Relaxed structures: TiPt2SSe5

In TiPt2SSe5, one S atom in 4 was replaced by Sb or I. All runs used one cell of 36 atoms, in which the atoms and the lattice relaxed.

TiPt2SSe5 (P3m1), relaxed in HSE06+D3(BJ):
{"group": "P3m1", "cell": {"a": 3.607, "c": 15.672}, "sites": [["Pt", "1c", "2/3", "1/3", 0.0087], ["Pt", "1c", "2/3", "1/3", 0.3312], ["S", "1a", 0, 0, 0.4071], ["Se", "1a", 0, 0, 0.093], ["Se", "1a", 0, 0, 0.7566], ["Se", "1b", "1/3", "2/3", 0.2482], ["Se", "1b", "1/3", "2/3", 0.5691], ["Se", "1b", "1/3", "2/3", 0.9236], ["Ti", "1c", "2/3", "1/3", 0.6625]]}

Sb substituting for S in TiPt2SSe5 (P3m1), 1 in 4, relaxed in r2SCAN+D3(BJ):
{"group": "P3m1", "cell": {"a": 7.332, "c": 16.317}, "sites": [["Pt", "1c", "2/3", "1/3", 0.0077], ["Pt", "1c", "2/3", "1/3", 0.3324], ["Pt", "3d", 0.1666, 0.3333, 0.0085], ["Pt", "3d", 0.1717, 0.3435, 0.3305], ["S", "3d", 0.005, 0.5025, 0.403], ["Sb", "1a", 0, 0, 0.4222], ["Se", "1a", 0, 0, 0.0894], ["Se", "1a", 0, 0, 0.753], ["Se", "1b", "1/3", "2/3", 0.232], ["Se", "1b", "1/3", "2/3", 0.5734], ["Se", "1b", "1/3", "2/3", 0.9267], ["Se", "3d", 0.3295, 0.1647, 0.5721], ["Se", "3d", 0.3302, 0.1651, 0.2543], ["Se", "3d", 0.3326, 0.1663, 0.9264], ["Se", "3d", 0.5001, 0.0001, 0.0894], ["Se", "3d", 0.5015, 0.003, 0.7524], ["Ti", "1c", "2/3", "1/3", 0.6605], ["Ti", "3d", 0.1678, 0.3355, 0.6641]]}

Sb substituting for S in TiPt2SSe5 (P3m1), 1 in 4, relaxed in rVV10:
{"group": "P3m1", "cell": {"a": 7.477, "c": 16.427}, "sites": [["Pt", "1c", "2/3", "1/3", 0.0065], ["Pt", "1c", "2/3", "1/3", 0.3323], ["Pt", "3d", 0.1666, 0.3331, 0.0071], ["Pt", "3d", 0.1718, 0.3435, 0.3303], ["S", "3d", 0.0054, 0.5027, 0.4039], ["Sb", "1a", 0, 0, 0.4236], ["Se", "1a", 0, 0, 0.0896], ["Se", "1a", 0, 0, 0.755], ["Se", "1b", "1/3", "2/3", 0.2297], ["Se", "1b", "1/3", "2/3", 0.5742], ["Se", "1b", "1/3", "2/3", 0.924], ["Se", "3d", 0.0002, 0.5001, 0.0895], ["Se", "3d", 0.3303, 0.1652, 0.2527], ["Se", "3d", 0.3306, 0.1653, 0.5734], ["Se", "3d", 0.3328, 0.1664, 0.9237], ["Se", "3d", 0.5013, 0.0025, 0.7546], ["Ti", "1c", "2/3", "1/3", 0.6625], ["Ti", "3d", 0.1679, 0.3358, 0.6655]]}

Sb substituting for S in TiPt2SSe5 (P3m1), 1 in 4, relaxed in HSE06+D3(BJ):
{"group": "P3m1", "cell": {"a": 7.255, "c": 15.582}, "sites": [["Pt", "1c", "2/3", "1/3", 0.0086], ["Pt", "1c", "2/3", "1/3", 0.33], ["Pt", "3d", 0.1665, 0.3331, 0.0098], ["Pt", "3d", 0.172, 0.3439, 0.3274], ["S", "3d", 0.0045, 0.5022, 0.4033], ["Sb", "1a", 0, 0, 0.4224], ["Se", "1a", 0, 0, 0.0938], ["Se", "1a", 0, 0, 0.7579], ["Se", "1b", "1/3", "2/3", 0.2275], ["Se", "1b", "1/3", "2/3", 0.5706], ["Se", "1b", "1/3", "2/3", 0.925], ["Se", "3d", 0.3301, 0.165, 0.5701], ["Se", "3d", 0.331, 0.1655, 0.2487], ["Se", "3d", 0.3324, 0.1662, 0.9246], ["Se", "3d", 0.5003, 0.0005, 0.0933], ["Se", "3d", 0.5013, 0.0026, 0.758], ["Ti", "1c", "2/3", "1/3", 0.6619], ["Ti", "3d", 0.168, 0.336, 0.6655]]}

I substituting for S in TiPt2SSe5 (P3m1), 1 in 4, relaxed in r2SCAN+D3(BJ):
{"group": "P3m1", "cell": {"a": 7.307, "c": 16.924}, "sites": [["I", "1a", 0, 0, 0.4221], ["Pt", "1c", "2/3", "1/3", 0.0066], ["Pt", "1c", "2/3", "1/3", 0.3255], ["Pt", "3d", 0.1666, 0.3333, 0.0059], ["Pt", "3d", 0.1711, 0.3423, 0.3236], ["S", "3d", 0.0025, 0.5013, 0.3958], ["Se", "1a", 0, 0, 0.0847], ["Se", "1a", 0, 0, 0.7566], ["Se", "1b", "1/3", "2/3", 0.2419], ["Se", "1b", "1/3", "2/3", 0.5816], ["Se", "1b", "1/3", "2/3", 0.9267], ["Se", "3d", 0.001, 0.5005, 0.7572], ["Se", "3d", 0.0013, 0.5006, 0.0849], ["Se", "3d", 0.3339, 0.167, 0.9269], ["Se", "3d", 0.334, 0.167, 0.2475], ["Se", "3d", 0.3361, 0.1681, 0.583], ["Ti", "1c", "2/3", "1/3", 0.6719], ["Ti", "3d", 0.1669, 0.3338, 0.6694]]}

I substituting for S in TiPt2SSe5 (P3m1), 1 in 4, relaxed in rVV10:
{"group": "P3m1", "cell": {"a": 7.465, "c": 16.786}, "sites": [["I", "1a", 0, 0, 0.4242], ["Pt", "1c", "2/3", "1/3", 0.0064], ["Pt", "1c", "2/3", "1/3", 0.3259], ["Pt", "3d", 0.1666, 0.3332, 0.0058], ["Pt", "3d", 0.1713, 0.3426, 0.3237], ["S", "3d", 0.003, 0.5015, 0.3979], ["Se", "1a", 0, 0, 0.087], ["Se", "1a", 0, 0, 0.7582], ["Se", "1b", "1/3", "2/3", 0.2394], ["Se", "1b", "1/3", "2/3", 0.5797], ["Se", "1b", "1/3", "2/3", 0.9242], ["Se", "3d", 0.0009, 0.5004, 0.759], ["Se", "3d", 0.0013, 0.5007, 0.0872], ["Se", "3d", 0.3337, 0.1668, 0.9244], ["Se", "3d", 0.3339, 0.1669, 0.2455], ["Se", "3d", 0.3365, 0.1682, 0.5816], ["Ti", "1c", "2/3", "1/3", 0.6715], ["Ti", "3d", 0.1672, 0.3345, 0.6694]]}

I substituting for S in TiPt2SSe5 (P3m1), 1 in 4, relaxed in HSE06+D3(BJ):
{"group": "P3m1", "cell": {"a": 7.247, "c": 15.859}, "sites": [["I", "1a", 0, 0, 0.4222], ["Pt", "1c", "2/3", "1/3", 0.0088], ["Pt", "1c", "2/3", "1/3", 0.3239], ["Pt", "3d", 0.1666, 0.3332, 0.0085], ["Pt", "3d", 0.1709, 0.3418, 0.3218], ["S", "3d", 0.0023, 0.5011, 0.3981], ["Se", "1a", 0, 0, 0.0913], ["Se", "1a", 0, 0, 0.7611], ["Se", "1b", "1/3", "2/3", 0.236], ["Se", "1b", "1/3", "2/3", 0.5755], ["Se", "1b", "1/3", "2/3", 0.9249], ["Se", "3d", 0.0008, 0.5004, 0.0913], ["Se", "3d", 0.0014, 0.5007, 0.7623], ["Se", "3d", 0.3334, 0.1667, 0.925], ["Se", "3d", 0.3343, 0.1671, 0.2416], ["Se", "3d", 0.3377, 0.1688, 0.5775], ["Ti", "1c", "2/3", "1/3", 0.6717], ["Ti", "3d", 0.1673, 0.3346, 0.6688]]}
